Relaxed structures: Cd2P3I

Films of Cd2P3I with (001) faces were cut to different thicknesses. Each has the bulk's composition, and bare surfaces. Indices refer to the conventional cell of the ordered crystal (C2/c). The in-plane lattice was held at the bulk's, and all atoms relaxed.

The (001) surface of Cd2P3I (C2/c), 3.7 Å film, relaxed in r2SCAN (VASP):
6
Lattice="6.2608 0.007 0 -0.738 6.2172 0 0 0 16.1532" pbc="T T F"
P 0.203 0.393 6.94
Cd 2.519 1.168 7.541
P 5.001 1.552 8.077
I 2.115 4.114 8.077
Cd 5.088 4.063 8.612
P 0.059 0.231 9.213

The (001) surface of Cd2P3I (C2/c), 7.4 Å film, relaxed in r2SCAN (VASP):
12
Lattice="6.2608 0.007 0 -0.738 6.2172 0 0 0 19.8373" pbc="T T F"
P 0.32 0.21 6.893
I 2.322 3.906 7.43
Cd 2.657 0.723 7.773
P 5.138 1.401 8.015
Cd 5.271 4.121 8.058
P 5.644 0.098 9.71
P 1.467 0.867 10.127
Cd 1.101 3.061 11.78
P 1.234 5.781 11.822
Cd 4.453 0.242 12.064
I 4.05 3.276 12.407
P 0.53 0.748 12.944

The (001) surface of Cd2P3I (C2/c), 11.1 Å film, relaxed in r2SCAN (VASP):
18
Lattice="6.2608 0.007 0 -0.738 6.2172 0 0 0 23.5214" pbc="T T F"
P 0.139 0.245 6.633
Cd 2.474 0.861 7.691
Cd 5.372 4.133 7.845
P 5.064 1.431 7.895
I 2.23 4.02 7.889
P 5.708 0.174 9.596
P 1.342 0.994 10.183
Cd 0.969 3.224 11.513
I 4.194 3.125 11.761
P 1.172 5.806 11.761
Cd 4.45 0.098 12.009
P -0.29 6.203 13.339
P 1.043 1.966 13.926
P -0.282 2.455 15.626
I 3.071 4.968 15.633
Cd 3.333 1.835 15.677
Cd -0.024 5.095 15.83
P 1.048 1.269 16.888

The (001) surface of Cd2P3I (C2/c), 14.7 Å film, relaxed in r2SCAN (VASP):
24
Lattice="6.2608 0.007 0 -0.738 6.2172 0 0 0 27.2056" pbc="T T F"
P 0.25 0.168 6.666
Cd 2.574 0.786 7.715
I 2.311 3.937 7.777
P 5.145 1.357 7.896
Cd 5.441 4.057 7.873
P 5.774 0.085 9.584
P 1.436 0.921 10.166
Cd 1.065 3.155 11.476
I 4.284 3.096 11.71
P 1.263 5.738 11.749
Cd 4.535 0.08 11.97
P -0.21 6.179 13.327
P 1.172 1.953 13.879
Cd 3.425 1.843 15.235
P 5.959 2.402 15.456
I 2.938 5.043 15.496
Cd -0.104 4.978 15.729
P 0.264 0.995 17.04
P 2.186 1.837 17.621
P 2.816 0.565 19.309
Cd 1.782 4.082 19.333
I 4.911 4.202 19.429
Cd 5.387 1.137 19.49
P 1.449 1.748 20.539
